Relaxed structures: NaMnCl3

Films of NaMnCl3 with (10-11) faces were cut to different thicknesses. Each has the bulk's composition, and bare surfaces. The in-plane lattice was held at the bulk's, and all atoms relaxed.

The (10-11) surface of NaMnCl3 (R-3), 5.4 Å film, spin-polarized, relaxed in HSE06:
10
Lattice="7.3267 -0.0079 0 -2.9917 5.9145 0 0 0 17.6737" pbc="T T F"
Cl -0.585 4.248 6.598
Na 2.295 0.973 7.044
Cl 3.302 3.686 7.41
Mn 5.612 3.027 8.275
Cl 0.092 1.315 8.639
Cl 4.247 0.879 9.035
Mn 3.062 5.074 9.399
Cl -1.955 4.423 10.264
Na 2.044 1.222 10.63
Cl 1.932 3.862 11.076

The (10-11) surface of NaMnCl3 (R-3), 5.4 Å film, spin-polarized, relaxed in PBEsol:
10
Lattice="7.2252 0 0 -2.944 5.8202 0 0 0 17.6737" pbc="T T F"
Cl -0.649 4.053 6.566
Na 2.171 0.875 7.05
Cl 3.19 3.658 7.47
Mn 5.478 2.947 8.267
Cl 0.094 1.327 8.76
Cl 4.187 0.839 8.914
Mn 3.084 5.039 9.406
Cl -1.853 4.328 10.203
Na 2.111 1.291 10.624
Cl 1.986 3.933 11.107

The (10-11) surface of NaMnCl3 (R-3), 5.4 Å film, spin-polarized, relaxed in r2SCAN:
10
Lattice="7.2677 -0.0083 0 -2.9679 5.8676 0 0 0 17.6737" pbc="T T F"
Cl -0.545 4.219 6.646
Na 2.276 1.01 7.033
Cl 3.277 3.687 7.389
Mn 5.568 3 8.288
Cl 0.104 1.297 8.654
Cl 4.2 0.88 9.02
Mn 3.036 5.036 9.386
Cl -1.941 4.358 10.285
Na 2.028 1.167 10.64
Cl 1.881 3.825 11.027

The (10-11) surface of NaMnCl3 (R-3), 16.2 Å film, spin-polarized, relaxed in HSE06:
30
Lattice="7.3267 -0.0079 0 -2.9917 5.9145 0 0 0 28.4784" pbc="T T F"
Cl -0.82 3.978 6.256
Na 2.244 0.645 6.91
Cl 3.164 3.676 7.602
Mn 5.475 2.823 8.031
Cl 0.132 1.262 8.461
Cl 4.208 0.71 8.856
Mn 3.198 5.219 9.553
Cl -1.763 4.223 10.046
Na 2.034 0.992 10.669
Cl 1.966 3.689 11.139
Cl 6.63 0.624 11.802
Na -0.624 3.315 12.358
Cl 3.127 0.148 13.068
Mn 2.455 4.965 13.352
Cl 4.483 3.572 13.954
Cl 1.207 3.02 14.525
Mn 3.235 1.627 15.126
Cl 5.555 0.53 15.411
Na -1.012 3.285 16.12
Cl 2.052 0.053 16.676
Cl 3.725 2.903 17.339
Na 3.657 5.6 17.809
Cl 0.127 2.377 18.432
Mn 2.492 1.373 18.926
Cl 1.482 5.882 19.622
Cl -1.768 5.338 20.018
Mn 0.215 3.769 20.448
Cl 2.526 2.916 20.876
Na 6.438 0.033 21.568
Cl -0.817 2.622 22.222

The (10-11) surface of NaMnCl3 (R-3), 16.2 Å film, spin-polarized, relaxed in PBEsol:
30
Lattice="7.2252 0 0 -2.944 5.8202 0 0 0 28.4784" pbc="T T F"
Cl -0.873 3.775 6.321
Na 2.177 0.513 7.013
Cl 3.087 3.631 7.736
Mn 5.352 2.748 8.124
Cl 0.127 1.251 8.572
Cl 4.15 0.681 8.918
Mn 3.179 5.151 9.635
Cl -1.713 4.148 10.07
Na 2.016 0.99 10.716
Cl 1.943 3.658 11.186
Cl 6.552 0.603 11.846
Na -0.608 3.266 12.385
Cl 3.08 0.15 13.101
Mn 2.418 4.888 13.364
Cl 4.413 3.528 13.955
Cl 1.206 2.968 14.523
Mn 3.201 1.609 15.114
Cl 5.483 0.527 15.377
Na -0.999 3.231 16.093
Cl 2.011 0.074 16.632
Cl 3.675 2.839 17.293
Na 3.602 5.507 17.762
Cl 0.106 2.348 18.409
Mn 2.44 1.345 18.843
Cl 1.469 5.816 19.561
Cl -1.733 5.246 19.906
Mn 0.266 3.749 20.354
Cl 2.532 2.866 20.743
Na 6.386 0.163 21.465
Cl -0.733 2.721 22.157

The (10-11) surface of NaMnCl3 (R-3), 16.2 Å film, spin-polarized, relaxed in r2SCAN:
30
Lattice="7.2677 -0.0083 0 -2.9679 5.8676 0 0 0 28.4784" pbc="T T F"
Cl -0.797 3.979 6.347
Na 2.254 0.731 6.931
Cl 3.118 3.628 7.626
Mn 5.43 2.793 8.079
Cl 0.133 1.237 8.486
Cl 4.16 0.688 8.914
Mn 3.165 5.163 9.584
Cl -1.76 4.16 10.092
Na 1.987 0.957 10.68
Cl 1.945 3.637 11.156
Cl 6.575 0.627 11.82
Na -0.595 3.296 12.382
Cl 3.089 0.15 13.068
Mn 2.431 4.925 13.357
Cl 4.455 3.546 13.939
Cl 1.189 2.993 14.539
Mn 3.213 1.615 15.121
Cl 5.523 0.521 15.411
Na -1.029 3.252 16.096
Cl 2.037 0.045 16.659
Cl 3.699 2.902 17.323
Na 3.657 5.583 17.799
Cl 0.136 2.388 18.386
Mn 2.479 1.376 18.894
Cl 1.484 5.851 19.565
Cl -1.756 5.31 19.992
Mn 0.214 3.747 20.4
Cl 2.526 2.911 20.853
Na 3.39 5.808 21.548
Cl -0.826 2.568 22.131

The (10-11) surface of NaMnCl3 (R-3), 21.6 Å film, spin-polarized, relaxed in HSE06:
40
Lattice="7.3267 -0.0079 0 -2.9917 5.9145 0 0 0 33.8807" pbc="T T F"
Cl -0.824 3.964 6.232
Na 2.243 0.633 6.879
Cl 3.159 3.657 7.576
Mn 5.472 2.806 8.006
Cl 0.13 1.242 8.428
Cl 4.206 0.693 8.826
Mn 3.196 5.202 9.525
Cl -1.768 4.203 10.023
Na 2.025 0.978 10.629
Cl 1.962 3.673 11.113
Cl 6.628 0.614 11.766
Na -0.635 3.303 12.345
Cl 3.125 0.146 13.02
Mn 2.451 4.953 13.313
Cl 4.481 3.576 13.94
Cl 1.195 3.019 14.501
Mn 3.231 1.628 15.07
Cl 5.546 0.526 15.363
Na -0.984 3.222 16.17
Cl 1.99 0.027 16.577
Cl 3.705 2.854 17.303
Na 3.687 5.573 17.711
Cl 0.148 2.354 18.517
Mn 2.463 1.252 18.811
Cl 1.508 5.775 19.38
Cl -1.778 5.219 19.941
Mn 0.251 3.842 20.567
Cl 2.569 2.735 20.861
Na 3.337 5.491 21.536
Cl -0.934 2.267 22.115
Cl 0.741 5.122 22.768
Na 3.67 1.903 23.251
Cl 4.47 4.592 23.858
Mn -0.493 3.593 24.356
Cl 1.489 2.187 25.054
Cl 5.564 1.638 25.453
Mn 0.222 0.074 25.875
Cl -0.456 5.138 26.304
Na 3.451 2.247 27.002
Cl 3.526 4.831 27.649

The (10-11) surface of NaMnCl3 (R-3), 21.6 Å film, spin-polarized, relaxed in PBEsol:
40
Lattice="7.2252 0 0 -2.944 5.8202 0 0 0 33.8807" pbc="T T F"
Cl -0.884 3.741 6.308
Na 2.173 0.471 7.011
Cl 3.085 3.619 7.74
Mn 5.348 2.729 8.123
Cl 0.129 1.235 8.566
Cl 4.149 0.663 8.911
Mn 3.183 5.14 9.636
Cl -1.708 4.132 10.067
Na 2.014 0.985 10.705
Cl 1.948 3.65 11.192
Cl 6.558 0.599 11.842
Na -0.616 3.266 12.402
Cl 3.087 0.16 13.086
Mn 2.421 4.886 13.359
Cl 4.418 3.545 13.989
Cl 1.202 2.976 14.531
Mn 3.201 1.618 15.1
Cl 5.476 0.532 15.365
Na -0.963 3.173 16.179
Cl 1.961 0.048 16.571
Cl 3.658 2.794 17.31
Na 3.638 5.489 17.702
Cl 0.143 2.31 18.516
Mn 2.417 1.224 18.781
Cl 1.473 5.686 19.35
Cl -1.743 5.117 19.892
Mn 0.254 3.776 20.522
Cl 2.532 2.682 20.794
Na 3.291 5.397 21.479
Cl -0.939 2.243 22.039
Cl 0.727 5.012 22.689
Na 3.605 1.857 23.176
Cl 4.382 4.53 23.814
Mn -0.508 3.523 24.245
Cl 1.47 2.179 24.969
Cl 5.49 1.607 25.315
Mn 0.271 0.113 25.758
Cl -0.41 5.043 26.141
Na 3.446 2.371 26.87
Cl 3.559 4.921 27.573

The (10-11) surface of NaMnCl3 (R-3), 21.6 Å film, spin-polarized, relaxed in r2SCAN:
40
Lattice="7.2677 -0.0083 0 -2.9679 5.8676 0 0 0 33.8807" pbc="T T F"
Cl -0.804 3.964 6.315
Na 2.251 0.716 6.896
Cl 3.113 3.615 7.6
Mn 5.426 2.779 8.05
Cl 0.131 1.222 8.455
Cl 4.158 0.673 8.88
Mn 3.164 5.15 9.558
Cl -1.762 4.144 10.066
Na 1.983 0.946 10.642
Cl 1.943 3.625 11.133
Cl 6.574 0.616 11.789
Na -0.608 3.287 12.371
Cl 3.091 0.15 13.027
Mn 2.43 4.912 13.325
Cl 4.454 3.549 13.942
Cl 1.177 2.99 14.52
Mn 3.207 1.612 15.078
Cl 5.509 0.51 15.376
Na -1 3.182 16.162
Cl 1.977 0.013 16.576
Cl 3.671 2.844 17.305
Na 3.68 5.543 17.719
Cl 0.139 2.347 18.505
Mn 2.442 1.245 18.803
Cl 1.503 5.735 19.36
Cl -1.774 5.176 19.939
Mn 0.25 3.812 20.555
Cl 2.558 2.707 20.854
Na 3.288 5.437 21.51
Cl -0.926 2.241 22.092
Cl 0.737 5.1 22.748
Na 3.665 1.911 23.238
Cl 4.443 4.581 23.815
Mn -0.483 3.574 24.323
Cl 1.49 2.184 25.001
Cl 5.517 1.635 25.426
Mn 0.222 0.078 25.83
Cl -0.433 5.11 26.28
Na 3.397 2.141 26.984
Cl 3.485 4.761 27.566
